Computed properties of In2GaSc3N6 (Cm)

In2GaSc3N6 was modelled from In2GaAl3N6 (Cm; itself made from AlN by substitution) by replacing Al by Sc.

PBEsol: plane-wave DFT (VASP), gave the structure
PET-MAD-S 1.6: machine-learned potential, relaxed for itself

Computing times, on virtual CPUs of a shared server
Method | k-points | One run
PBEsol (VASP) | 8×8×3 | 4.8 min on 2 CPUs
revTPSS (VASP) | 8×8×3 | 3.2 min on 8 CPUs
PET-MAD-S 1.6 | n/a | under 1 s on 1 CPU
One run is the wall time to compute the 12-atom cell from scratch, at fixed geometry with those k-points, plus any analysis of its bands, orbitals and charges, which differs between methods.

data_In2GaSc3N6
_symmetry_space_group_name_H-M 'Cm'
_symmetry_Int_Tables_number 8
_cell_length_a 12.211
_cell_length_b 3.489
_cell_length_c 8.037
_cell_angle_alpha 90
_cell_angle_beta 101.18
_cell_angle_gamma 90
loop_
_atom_site_label
_atom_site_fract_x
_atom_site_fract_y
_atom_site_fract_z
N1 0.2629 0 0.4032
N2 0.3266 0 0.031
N3 0.9145 0 0.751
N4 0.9658 0 0.344
N5 0.6029 0 0.0639
N6 0.651 0 0.6855
Sc1 0.7805 0 0.5471
Sc2 0.7378 0 0.9428
Sc3 0.4534 0 0.8912
Ga1 0.3831 0 0.2744
In1 0.1104 0 0.2182
In2 0.0513 0 0.6077

Sc has 4 N at 2.07 to 2.13 Å; In has 4 N at 2.13 to 2.21 Å; Ga has 4 N at 1.94 to 2.04 Å.

Property | PBEsol | PET-MAD-S 1.6
Band gap (eV) | 1.67 | n/a
Formation energy (eV/atom) | −0.977 | −1.100
Volume per atom (Å³) | 14.00 | 14.14
Bulk modulus (GPa) | n/a | 111
Harmonic-mean electron mass (m_e) | 0.276 | n/a
Harmonic-mean hole mass (m_e) | 0.84 | n/a

In PBEsol the gap is direct; the valence edge is mainly N p. Local-orbital PBE in the program CP2K disagrees on the harmonic-mean hole mass, giving 1.08 m_e.

At 0 K, PET-MAD-S 1.6 finds no imaginary vibration in a supercell of 48 atoms.